Fe7Ni (Cmmm)

Fe7Ni was derived from Fe7Co (Cmmm; itself made from Fe by substitution) by replacing Co by Ni.

The geometry is from PBE (VASP, 500 eV cutoff) under symmetry constraints. Values from the machine-learned potential PET-OMat-S follow a separate relaxation.

Computing times, on virtual CPUs of a shared server
Method | k-points | One run
PBE (VASP) | 17×17×3 | 3.9 min on 12 CPUs
PET-OMat-S | n/a | under 1 s on 1 CPU
One run is the wall time to compute the 8-atom cell from scratch, at fixed geometry with those k-points, plus any analysis of its bands, orbitals and charges, which differs between methods.

The density of states is a broadened average over interpolated bands, and can be 20% or more from the value at the Fermi level itself. The spins were started parallel, and another order may lie lower.

Orthorhombic, Cmmm (No. 65), with a = 2.849 Å, b = 3.997 Å, c = 16.001 Å
Fe 4l (0, 1/2, 0.1246), 4k (0, 0, 0.2503), 4l (0, 1/2, 0.3757), 2d (0, 0, 1/2)
Ni 2a (0, 0, 0)

Property | PBE | PET-OMat-S
Formation energy (eV/atom) | 0.005 | 0.001
Spin moment per atom (μB) | 2.08 | n/a
Volume per atom (Å³) | 11.39 | 11.41
Bulk modulus (GPa) | n/a | 139
Density of states at E_F (states/eV per atom) | 1.00 | n/a

It has no band gap in PBE, and the states at the Fermi level are mainly Fe d.

At 0 K, PET-OMat-S finds no imaginary vibration at the zone centre.